Relaxed structures: KTaO3

In KTaO3, every K atom was replaced by Li, Na or Ag. Each began in the structure of KTaO3, and the atoms and the lattice relaxed within its symmetry.

KTaO3 (Pm-3m), relaxed in B3LYP (our DFT code):
{"group": "Pm-3m", "cell": {"a": 4.016}, "sites": [["K", "1a", 0, 0, 0], ["O", "3c", 0, 0.5, 0.5], ["Ta", "1b", 0.5, 0.5, 0.5]]}

LiTaO3 (Pm-3m), unstable to distortion according to a learned potential, relaxed in HSE06 (our DFT code):
{"group": "Pm-3m", "cell": {"a": 3.923}, "sites": [["Li", "1a", 0, 0, 0], ["O", "3c", 0, 0.5, 0.5], ["Ta", "1b", 0.5, 0.5, 0.5]]}

LiTaO3 (Pm-3m), unstable to distortion according to a learned potential, relaxed in LDA (VASP):
{"group": "Pm-3m", "cell": {"a": 3.911}, "sites": [["Li", "1a", 0, 0, 0], ["O", "3c", 0, 0.5, 0.5], ["Ta", "1b", 0.5, 0.5, 0.5]]}

LiTaO3 (Pm-3m), unstable to distortion according to a learned potential, relaxed in B3LYP (our DFT code):
{"group": "Pm-3m", "cell": {"a": 3.949}, "sites": [["Li", "1a", 0, 0, 0], ["O", "3c", 0, 0.5, 0.5], ["Ta", "1b", 0.5, 0.5, 0.5]]}

NaTaO3 (Pm-3m), unstable to distortion according to a learned potential, relaxed in HSE06 (our DFT code):
{"group": "Pm-3m", "cell": {"a": 3.94}, "sites": [["Na", "1a", 0, 0, 0], ["O", "3c", 0, 0.5, 0.5], ["Ta", "1b", 0.5, 0.5, 0.5]]}

NaTaO3 (Pm-3m), unstable to distortion according to a learned potential, relaxed in B3LYP (our DFT code):
{"group": "Pm-3m", "cell": {"a": 3.966}, "sites": [["Na", "1a", 0, 0, 0], ["O", "3c", 0, 0.5, 0.5], ["Ta", "1b", 0.5, 0.5, 0.5]]}

AgTaO3 (Pm-3m), unstable to distortion according to a learned potential, relaxed in HSE06 (our DFT code):
{"group": "Pm-3m", "cell": {"a": 3.957}, "sites": [["Ag", "1a", 0, 0, 0], ["O", "3c", 0, 0.5, 0.5], ["Ta", "1b", 0.5, 0.5, 0.5]]}

AgTaO3 (Pm-3m), unstable to distortion according to a learned potential, relaxed in LDA (VASP):
{"group": "Pm-3m", "cell": {"a": 3.928}, "sites": [["Ag", "1a", 0, 0, 0], ["O", "3c", 0, 0.5, 0.5], ["Ta", "1b", 0.5, 0.5, 0.5]]}

AgTaO3 (Pm-3m), unstable to distortion according to a learned potential, relaxed in B3LYP (our DFT code):
{"group": "Pm-3m", "cell": {"a": 3.99}, "sites": [["Ag", "1a", 0, 0, 0], ["O", "3c", 0, 0.5, 0.5], ["Ta", "1b", 0.5, 0.5, 0.5]]}

AgTaO3 (Pm-3m), held on the lattice of KTaO3, relaxed in HSE06 (our DFT code):
{"group": "Pm-3m", "cell": {"a": 3.986}, "sites": [["Ag", "1a", 0, 0, 0], ["O", "3c", 0, 0.5, 0.5], ["Ta", "1b", 0.5, 0.5, 0.5]]}

AgTaO3 (Pm-3m), held on the lattice of KTaO3, relaxed in LDA (VASP):
{"group": "Pm-3m", "cell": {"a": 3.962}, "sites": [["Ag", "1a", 0, 0, 0], ["O", "3c", 0, 0.5, 0.5], ["Ta", "1b", 0.5, 0.5, 0.5]]}

AgTaO3 (Pm-3m), held on the lattice of KTaO3, relaxed in B3LYP (our DFT code):
{"group": "Pm-3m", "cell": {"a": 4.016}, "sites": [["Ag", "1a", 0, 0, 0], ["O", "3c", 0, 0.5, 0.5], ["Ta", "1b", 0.5, 0.5, 0.5]]}
